SrPbLaTaO6 (Cm)

This crystal was built from Ba2LaTaO6 (C2/m) by replacing 50% of the Ba by Sr in an ordered pattern, then replacing Ba by Pb.

Method
We optimised the atoms and lattice with plane-wave HSE06 in our DFT code, keeping the symmetry. For comparison we relaxed it with r2SCAN (our DFT code) and the machine-learned potential SevenNet-0.

Computing times, on virtual CPUs of a shared AMD EPYC server
Method | k-points | One run
HSE06 (our DFT code) | 5×5×5 | 1.8 min on 2 CPUs
r2SCAN (our DFT code) | 5×5×5 | 77 s on 1 CPU
mBJ (VASP) | 5×5×5 | not given
OFR2 (VASP) | 5×5×5 | not given
DD-PBE0 (VASP) | 3×3×3 | not given
HSE06+BSE (VASP) | 5×5×5 | not given
SevenNet-0 | n/a | under 1 s on 1 CPU
One run is the wall time to compute the 10-atom cell from scratch, at fixed geometry with those k-points, plus any analysis of its bands, orbitals and charges, which differs between methods. One run of DD-PBE0 (VASP) leaves out the run for its permittivity. The time of a method with +BSE in its name includes its semilocal bands and screening, but not the run whose gap it borrows.

A machine-learned potential finds that this structure, once disturbed, distorts and gains at least 21 meV per atom. Spin-orbit coupling is left out of the properties listed below, though the crystal holds Pb.

Properties
Property | Method and value
Band gap (eV) | HSE06 gives 4.32, r2SCAN gives 3.51
Formation energy (eV/atom) | HSE06 gives −2.755, r2SCAN gives −2.939, SevenNet-0 gives −2.748
Volume per atom (Å³) | HSE06 gives 15.34, r2SCAN gives 15.36, SevenNet-0 gives 15.69
Bulk modulus (GPa) | SevenNet-0 gives 109
Harmonic-mean electron mass (m_e) | r2SCAN gives 0.920

In HSE06 the gap is indirect.

Stability
At 0 K, HSE06 finds it unstable, with imaginary vibration at the zone centre (down to 31i cm⁻¹).

Structure
data_SrPbLaTaO6
_symmetry_space_group_name_H-M 'Cm'
_symmetry_Int_Tables_number 8
_cell_length_a 10.098
_cell_length_b 5.94
_cell_length_c 6.137
_cell_angle_alpha 90
_cell_angle_beta 123.55
_cell_angle_gamma 90
loop_
_atom_site_label
_atom_site_fract_x
_atom_site_fract_y
_atom_site_fract_z
O1 0.7193 0 0.8312
O2 0.2788 0 0.2057
O3 0.4364 0.236 0.6609
O4 0.0632 0.2635 0.3419
Sr1 0.7596 0 0.2762
Pb1 0.2425 0 0.6868
La1 0.9979 0 0.9905
Ta1 0.5026 0 0.5039